Trigonal Mo2Cr2CN3 from first principles

This crystal was modelled from Mo2Cr2CN3 (P3m1; itself made from MoN by substitution) by rearranging the C and N atoms into a pattern of space group P-3m1.

PBEsol: plane-wave DFT (VASP), gave the structure
MACE-MPA-0: machine-learned potential, relaxed for itself

Computing times, on virtual CPUs of a shared server
Method | k-points | One run
PBEsol (VASP) | 13×13×2 | 2.7 min on 8 CPUs
r2SCAN (VASP) | 13×13×2 | 26 min on 4 CPUs
MACE-MPA-0 | n/a | under 1 s on 1 CPU
One run is the wall time to compute the 16-atom cell from scratch, at fixed geometry with those k-points, plus any analysis of its bands, orbitals and charges, which differs between methods.

The density of states is a broadened average over interpolated bands, and can be 20% or more from the value at the Fermi level itself. The properties listed below are for a state with no moment on Cr. The formation energy's elemental references include diamond-cubic C. The k-mesh alone can make changes of about 3% in the density of states, so its trend here is hardly resolved.

The crystal is trigonal (P-3m1). Its primitive cell in POSCAR format:
Mo2Cr2CN3
1.0
2.7935 0 0
-1.3967 2.4192 0
0 0 21.3223
C N Cr Mo
2 6 4 4
Direct
0 0 0.3089
0.6667 0.3333 0.6911
0 0 0.8115
0.6667 0.3333 0.1885
0 0 0.4409
0 0 0.9405
0.6667 0.3333 0.0595
0.6667 0.3333 0.5591
0.3333 0.6667 0.2501
0.3333 0.6667 0.7499
0.3333 0.6667 0
0.3333 0.6667 0.5
0.3333 0.6667 0.1245
0.3333 0.6667 0.6249
0.3333 0.6667 0.3751
0.3333 0.6667 0.8755

At 0 K, MACE-MPA-0 finds no imaginary vibration in a supercell of 64 atoms.

Method | Formation energy (eV/atom) | Volume per atom (Å³) | Bulk modulus (GPa) | Density of states within 0.4 eV of E_F (states/eV per atom)
PBEsol | −0.548 | 9.01 | n/a | 0.52
MACE-MPA-0 | −0.336 | 9.32 | 388 | n/a

It has no band gap in PBEsol, and the states at the Fermi level are mainly Cr d and Mo d.